Trigonal Ga5Al3Se5S3 from first principles

The starting structure is that of GaSe (P6_3mc), with 3/8 of the Ga replaced by Al and 3/8 of the Se replaced by S in one ordered arrangement.

We optimised the atoms and lattice with plane-wave r2SCAN+D3(BJ) in VASP, keeping the symmetry. For comparison we relaxed it with rev-vdW-DF2 (VASP) and the machine-learned potential PET-OMat-S+D3(BJ).

Computing times, on virtual CPUs of a shared Intel Xeon server
Method | k-points | One run
r2SCAN+D3(BJ) (VASP) | 9×9×1 | not given
r2SCAN+D3(BJ) (GPAW) | 9×9×1 | 4.6 min on 8 CPUs
rev-vdW-DF2 (VASP) | 9×9×1 | not given
r2SCAN (VASP) | 9×9×1 | not given
HSE06+D3(BJ) (VASP) | 3×3×1 | not given
PET-OMat-S+D3(BJ) | n/a | under 1 s on 1 CPU
One run is the wall time to compute the 16-atom cell from scratch, at fixed geometry with those k-points, plus any analysis of its bands, orbitals and charges, which differs between methods. Semilocal runs correct the energies, forces and stresses of HSE06+D3(BJ) (VASP) for a coarse k-mesh, and a single run's time leaves them out.

The formation energy's elemental references include the S8 molecule.

data_Ga5Al3Se5S3
_symmetry_space_group_name_H-M 'P3m1'
_symmetry_Int_Tables_number 156
_cell_length_a 3.681
_cell_length_b 3.681
_cell_length_c 31.934
_cell_angle_alpha 90
_cell_angle_beta 90
_cell_angle_gamma 120
loop_
_atom_site_label
_atom_site_fract_x
_atom_site_fract_y
_atom_site_fract_z
Al1 0.3333 0.6667 0.2123
Al2 0.3333 0.6667 0.2928
Al3 0 0 0.463
S1 0 0 0.679
S2 0.6667 0.3333 0.9259
S3 0.3333 0.6667 0.4326
Ga1 0 0 0.5407
Ga2 0.6667 0.3333 0.7109
Ga3 0 0 0.034
Ga4 0.6667 0.3333 0.7871
Ga5 0 0 0.9578
Se1 0.6667 0.3333 0.0713
Se2 0 0 0.3294
Se3 0 0 0.1757
Se4 0.3333 0.6667 0.5782
Se5 0 0 0.8244

Property | Method and value
Formation energy (eV/atom) | r2SCAN+D3(BJ) gives −0.788, rev-vdW-DF2 gives −0.700, PET-OMat-S+D3(BJ) gives −0.659
Bulk modulus (GPa) | PET-OMat-S+D3(BJ) gives 32

At 0 K, rev-vdW-DF2 finds a vibration that is very soft or unstable.